Relaxed structures: Pb4SSe3

In Pb4SSe3, every Pb atom was replaced by Cd, Sn or Hg. Each began in the structure of Pb4SSe3, and the atoms and the lattice relaxed within its symmetry.

Pb4SSe3 (C2/m), relaxed in PBEsol (VASP):
{"group": "C2/m", "cell": {"a": 14.196, "b": 4.281, "c": 7.411, "beta": 100.0}, "sites": [["Pb", "4i", 0.1207, 0, 0.3803], ["Pb", "4i", 0.1244, 0.5, 0.868], ["S", "2d", 0, 0.5, 0.5], ["Se", "2a", 0, 0, 0], ["Se", "4i", 0.2463, 0.5, 0.2494]]}

Cd4SSe3 (C2/m), unstable to distortion according to a learned potential, relaxed in r2SCAN (VASP):
{"group": "C2/m", "cell": {"a": 13.214, "b": 3.984, "c": 6.904, "beta": 100.07}, "sites": [["Cd", "4i", 0.1205, 0, 0.3813], ["Cd", "4i", 0.1247, 0.5, 0.8668], ["S", "2d", 0, 0.5, 0.5], ["Se", "2a", 0, 0, 0], ["Se", "4i", 0.25, 0, 0.7473]]}

Cd4SSe3 (C2/m), unstable to distortion according to a learned potential, relaxed in PBEsol (VASP):
{"group": "C2/m", "cell": {"a": 13.093, "b": 3.936, "c": 6.847, "beta": 100.05}, "sites": [["Cd", "4i", 0.1202, 0, 0.3819], ["Cd", "4i", 0.1248, 0.5, 0.8663], ["S", "2d", 0, 0.5, 0.5], ["Se", "2a", 0, 0, 0], ["Se", "4i", 0.2494, 0.5, 0.2526]]}

Sn4SSe3 (C2/m), relaxed in r2SCAN (VASP):
{"group": "C2/m", "cell": {"a": 14.004, "b": 4.221, "c": 7.304, "beta": 99.95}, "sites": [["S", "2d", 0, 0.5, 0.5], ["Se", "2a", 0, 0, 0], ["Se", "4i", 0.2462, 0.5, 0.2492], ["Sn", "4i", 0.1205, 0, 0.3797], ["Sn", "4i", 0.1246, 0.5, 0.8688]]}

Sn4SSe3 (C2/m), relaxed in PBEsol (VASP):
{"group": "C2/m", "cell": {"a": 13.848, "b": 4.172, "c": 7.22, "beta": 99.96}, "sites": [["S", "2d", 0, 0.5, 0.5], ["Se", "2a", 0, 0, 0], ["Se", "4i", 0.246, 0.5, 0.2494], ["Sn", "4i", 0.1204, 0, 0.3804], ["Sn", "4i", 0.1243, 0.5, 0.8678]]}

Hg4SSe3 (C2/m), unstable to distortion according to a learned potential, relaxed in PBEsol (VASP):
{"group": "C2/m", "cell": {"a": 13.209, "b": 3.973, "c": 6.899, "beta": 99.89}, "sites": [["Hg", "4i", 0.1203, 0, 0.3811], ["Hg", "4i", 0.1246, 0.5, 0.8674], ["S", "2d", 0, 0.5, 0.5], ["Se", "2a", 0, 0, 0], ["Se", "4i", 0.2494, 0, 0.7468]]}

Hg4SSe3 (C2/m), held on the lattice of Pb4SSe3, relaxed in r2SCAN (VASP):
{"group": "C2/m", "cell": {"a": 14.371, "b": 4.333, "c": 7.504, "beta": 100.01}, "sites": [["Hg", "4i", 0.1074, 0, 0.3894], ["Hg", "4i", 0.1194, 0.5, 0.8326], ["S", "2d", 0, 0.5, 0.5], ["Se", "2a", 0, 0, 0], ["Se", "4i", 0.2191, 0, 0.7233]]}

Hg4SSe3 (C2/m), held on the lattice of Pb4SSe3, relaxed in PBEsol (VASP):
{"group": "C2/m", "cell": {"a": 14.196, "b": 4.28, "c": 7.412, "beta": 100.02}, "sites": [["Hg", "4i", 0.1104, 0, 0.389], ["Hg", "4i", 0.1186, 0.5, 0.8378], ["S", "2d", 0, 0.5, 0.5], ["Se", "2a", 0, 0, 0], ["Se", "4i", 0.2228, 0, 0.7283]]}
